Computed properties of Nb8C3N5 (Amm2)

The starting structure is that of NbN (P-6m2), with 3/8 of the N replaced by C in one ordered arrangement.

PBEsol: plane-wave DFT (VASP), gave the structure
PET-MAD-S 1.6: machine-learned potential, relaxed for itself

Computing times, on virtual CPUs of a shared server
Method | k-points | One run
PBEsol (VASP) | 10×4×4 | 2.9 min on 6 CPUs
r2SCAN (VASP) | 10×4×4 | 4.7 min on 12 CPUs
PET-MAD-S 1.6 | n/a | under 1 s on 1 CPU
One run is the wall time to compute the 16-atom cell from scratch, at fixed geometry with those k-points, plus any analysis of its bands, orbitals and charges, which differs between methods.

The density of states is a broadened average over interpolated bands, and can be 20% or more from the value at the Fermi level itself. The formation energy's elemental references include diamond-cubic C.

The crystal is orthorhombic (Amm2). Its primitive cell in fractional coordinates:
a, b, c = 2.971, 7.666, 7.666 Å; α, β, γ = 95.88°, 90°, 90°
C 0 0.1665 0.1665
C 0.5 0.4179 0.4179
C 0.5 0.9148 0.9148
N 0.5 0.6674 0.1678
N 0 0.6668 0.6668
N 0 0.9143 0.4172
N 0.5 0.1678 0.6674
N 0 0.4172 0.9143
Nb 0.5 0.2071 0.9588
Nb 0 0.4582 0.2099
Nb 0 0.7083 0.9575
Nb 0.5 0.7085 0.4589
Nb 0.5 0.9588 0.2071
Nb 0 0.9575 0.7083
Nb 0 0.2099 0.4582
Nb 0.5 0.4589 0.7085

Property | Method and value
Formation energy (eV/atom) | PBEsol gives −0.978, PET-MAD-S 1.6 gives −1.042
Volume per atom (Å³) | PBEsol gives 10.85, PET-MAD-S 1.6 gives 11.17
Bulk modulus (GPa) | PET-MAD-S 1.6 gives 256
Density of states within 0.4 eV of E_F (states/eV per atom) | PBEsol gives 0.42

It has no band gap in PBEsol, and the states at the Fermi level are mainly Nb d.

At 0 K, PET-MAD-S 1.6 finds no imaginary vibration in a supercell of 64 atoms.